Crystal record: V2MnSn2Si4 (C2)

V2MnSn2Si4 was built from V2MnSi6 (C222) by replacing 33.3% of the Si by Sn in an ordered pattern.

The geometry is from PBEsol (GPAW, 550 eV cutoff) under symmetry constraints. Single-point runs followed with r2SCAN (VASP). Values from the machine-learned potential PET-OMat-S follow a separate relaxation.

Computing times, on virtual CPUs of a shared Intel Xeon server
Method | k-points | One run
PBEsol (GPAW) | 8×8×5 | 3.3 min on 8 CPUs
r2SCAN (VASP) | 8×8×5 | not given
PET-OMat-S | n/a | under 1 s on 1 CPU
PBEsol+DMFT (w2dynamics) | 8×8×6 | not given
One run is the wall time to compute the 9-atom cell from scratch, at fixed geometry with those k-points, plus any analysis of its bands, orbitals and charges, which differs between methods. DMFT's k-points and times are for primitive cells, which can have fewer atoms, and one run covers its bands and all the iterations of its loop.

The formation energy's elemental references include antiferromagnetic fcc Mn. The density of states is a broadened average over interpolated bands, and can be 20% or more from the value at the Fermi level itself. The spins were started parallel, and another order may lie lower.

The crystal is monoclinic (C2). Its primitive cell in POSCAR format:
V2MnSn2Si4
1.0
2.336 -4.1851 -0.0077
2.336 4.1851 -0.0077
-0.0215 0 6.6494
Si Sn V Mn
4 2 2 1
Direct
0.6775 0.3225 0
0.3438 0.6562 0
0.1549 0.3424 0.315
0.6576 0.8451 0.685
0.8304 0.6683 0.3366
0.3317 0.1696 0.6634
0.0073 0.4932 0.6834
0.5068 0.9927 0.3166
0.9899 0.0101 0

At 0 K, PET-OMat-S finds it unstable, with imaginary vibration in a supercell of 72 atoms (down to 29i cm⁻¹).

Property | Method and value
Formation energy (eV/atom) | PBEsol gives −0.139, PET-OMat-S gives −0.009
Spin moment per atom (μB) | PBEsol gives 0.11, r2SCAN gives 0.12
Volume per atom (Å³) | PBEsol gives 14.45, PET-OMat-S gives 14.87
Bulk modulus (GPa) | PET-OMat-S gives 123
Density of states within 0.4 eV of E_F (states/eV per atom) | PBEsol gives 0.44, r2SCAN gives 0.35

It has no band gap in PBEsol, and the states at the Fermi level are mainly V d and Mn d. Dynamical mean-field theory (PBEsol+DMFT in w2dynamics; U = 6 eV and J = 0.76 eV on Mn d; U = 4.9 eV and J = 0.64 eV on V d) describes the paramagnet at 600 K. Such results depend on U and J. The paramagnet is a metal whose quasiparticles are damped, so its mass enhancement is rough. It has a mass enhancement of 1.7 and unscreened d moments of up to 0.9 μB.